Computed properties of ScInSn (F-43m)

ScInSn was modelled from ScAuSn (F-43m) by replacing Au by In.

The geometry is from PBE (GPAW, 550 eV cutoff) under symmetry constraints. Values from the machine-learned potential PET-MAD-S 1.6 and PBEsol (Quantum ESPRESSO) follow a separate relaxation.

Computing times, on virtual CPUs of a shared server
Method | k-points | One run
PBE (GPAW) | 10×10×10 | 89 s on 2 CPUs
PBEsol (Quantum ESPRESSO) | 10×10×10 | not given
r2SCAN (VASP) | 10×10×10 | not given
PET-MAD-S 1.6 | n/a | under 1 s on 1 CPU
One run is the wall time to compute the 3-atom cell from scratch, at fixed geometry with those k-points, plus any analysis of its bands, orbitals and charges, which differs between methods.

A machine-learned potential finds that this structure, once disturbed, distorts and gains at least 293 meV per atom. The density of states is a broadened average over interpolated bands, and can be 20% or more from the value at the Fermi level itself. The Fermi velocity is from interpolated bands, which at times puts it 10 to 20% too low.

Formation energy (eV/atom): PBE gives 0.029, PET-MAD-S 1.6 gives −0.009, PBEsol gives −0.009
Volume per atom (Å³): PBE gives 27.67, PET-MAD-S 1.6 gives 26.32, PBEsol gives 26.23
Density of states at E_F (states/eV per atom): PBE gives 1.05, PBEsol gives 0.97
Highest phonon at Γ (cm⁻¹): PBE gives 155, PET-MAD-S 1.6 gives 168
Mean Fermi velocity (10⁵ m/s): PBE gives 4.0, PBEsol gives 4.1

It has no band gap in PBE.

At 0 K, PBE finds it unstable against strain. In PBE it is unstable against its elements.

data_ScInSn
_symmetry_space_group_name_H-M 'F-43m'
_symmetry_Int_Tables_number 216
_cell_length_a 6.925
_cell_length_b 6.925
_cell_length_c 6.925
_cell_angle_alpha 90
_cell_angle_beta 90
_cell_angle_gamma 90
loop_
_atom_site_label
_atom_site_fract_x
_atom_site_fract_y
_atom_site_fract_z
Sc1 0 0 0.5
Sn1 0 0 0
In1 0.25 0.25 0.25